Relaxed structures: Ti2NAs

One point defect at a time was put into Ti2NAs: N vacancy; Ti vacancy; As vacancy. The perfect cell has 32 atoms. Its lattice was held, and the atoms relaxed.

Ti2NAs (P63/mmc), relaxed in PBEsol:
{"group": "P6_3/mmc", "cell": {"a": 3.15, "c": 11.645}, "sites": [["As", "2d", "1/3", "2/3", 0.75], ["N", "2a", 0, 0, 0], ["Ti", "4f", "1/3", "2/3", 0.0924]]}

A neutral N vacancy in Ti2NAs (P63/mmc), 32-atom cell, relaxed in r2SCAN:
{"group": "P-3m1", "cell": {"a": 6.388, "c": 11.614}, "sites": [["As", "2d", "1/3", "2/3", 0.7515], ["As", "6i", 0.1659, 0.3318, 0.2503], ["N", "1b", 0, 0, 0.5], ["N", "3e", 0, 0.5, 0], ["N", "3f", 0, 0.5, 0.5], ["Ti", "2d", "1/3", "2/3", 0.0942], ["Ti", "2d", "1/3", "2/3", 0.4085], ["Ti", "6i", 0.1652, 0.3304, 0.5931], ["Ti", "6i", 0.1728, 0.3457, 0.9042]]}

A neutral N vacancy in Ti2NAs (P63/mmc), 32-atom cell, relaxed in PBEsol:
{"group": "P-3m1", "cell": {"a": 6.3, "c": 11.645}, "sites": [["As", "2d", "1/3", "2/3", 0.7512], ["As", "6i", 0.1659, 0.3318, 0.2503], ["N", "1b", 0, 0, 0.5], ["N", "3e", 0, 0.5, 0], ["N", "3f", 0, 0.5, 0.5], ["Ti", "2d", "1/3", "2/3", 0.0928], ["Ti", "2d", "1/3", "2/3", 0.4097], ["Ti", "6i", 0.1656, 0.3312, 0.5922], ["Ti", "6i", 0.1724, 0.3448, 0.9051]]}

A neutral Ti vacancy in Ti2NAs (P63/mmc), 32-atom cell, relaxed in r2SCAN:
{"group": "P3m1", "cell": {"a": 6.388, "c": 11.614}, "sites": [["As", "1a", 0, 0, 0.2508], ["As", "1c", "2/3", "1/3", 0.7485], ["As", "3d", 0.0075, 0.5037, 0.2506], ["As", "3d", 0.1627, 0.3255, 0.7495], ["N", "1b", "1/3", "2/3", 0.001], ["N", "1b", "1/3", "2/3", 0.5042], ["N", "3d", 0.3351, 0.1676, 0.9999], ["N", "3d", 0.3509, 0.1755, 0.4949], ["Ti", "1a", 0, 0, 0.9075], ["Ti", "1c", "2/3", "1/3", 0.0949], ["Ti", "1c", "2/3", "1/3", 0.3992], ["Ti", "3d", 0.0025, 0.5013, 0.908], ["Ti", "3d", 0.1604, 0.3207, 0.4125], ["Ti", "3d", 0.1661, 0.3322, 0.0927], ["Ti", "3d", 0.5026, 0.0051, 0.5924]]}

A neutral Ti vacancy in Ti2NAs (P63/mmc), 32-atom cell, relaxed in PBEsol:
{"group": "P3m1", "cell": {"a": 6.3, "c": 11.645}, "sites": [["As", "1a", 0, 0, 0.2507], ["As", "1c", "2/3", "1/3", 0.7484], ["As", "3d", 0.0073, 0.5036, 0.2506], ["As", "3d", 0.1621, 0.3243, 0.7488], ["N", "1b", "1/3", "2/3", 0.0009], ["N", "1b", "1/3", "2/3", 0.5036], ["N", "3d", 0.335, 0.1675, 0.0002], ["N", "3d", 0.3468, 0.1734, 0.4961], ["Ti", "1a", 0, 0, 0.9091], ["Ti", "1c", "2/3", "1/3", 0.0939], ["Ti", "1c", "2/3", "1/3", 0.4005], ["Ti", "3d", 0.0022, 0.5011, 0.9093], ["Ti", "3d", 0.1614, 0.3227, 0.4127], ["Ti", "3d", 0.1663, 0.3325, 0.0919], ["Ti", "3d", 0.5026, 0.0052, 0.5906]]}

A neutral As vacancy in Ti2NAs (P63/mmc), 32-atom cell, relaxed in r2SCAN:
{"group": "P-6m2", "cell": {"a": 6.388, "c": 11.614}, "sites": [["As", "1d", "1/3", "2/3", 0.5], ["As", "3j", 0.1663, 0.3325, 0], ["As", "3k", 0.3355, 0.1678, 0.5], ["N", "2g", 0, 0, 0.2478], ["N", "6n", 0.5001, 0.0001, 0.2476], ["Ti", "2h", "1/3", "2/3", 0.1564], ["Ti", "2i", "2/3", "1/3", 0.3389], ["Ti", "6n", 0.1666, 0.3332, 0.3431], ["Ti", "6n", 0.3272, 0.1636, 0.1567]]}

A neutral As vacancy in Ti2NAs (P63/mmc), 32-atom cell, relaxed in PBEsol:
{"group": "P-6m2", "cell": {"a": 6.3, "c": 11.645}, "sites": [["As", "1f", "2/3", "1/3", 0.5], ["As", "3j", 0.0014, 0.5007, 0], ["As", "3k", 0.1658, 0.3316, 0.5], ["N", "2h", "1/3", "2/3", 0.2477], ["N", "6n", 0.3329, 0.1665, 0.2479], ["Ti", "2g", 0, 0, 0.3389], ["Ti", "2i", "2/3", "1/3", 0.1574], ["Ti", "6n", 0.1692, 0.3384, 0.1572], ["Ti", "6n", 0.5, 0.0001, 0.3425]]}
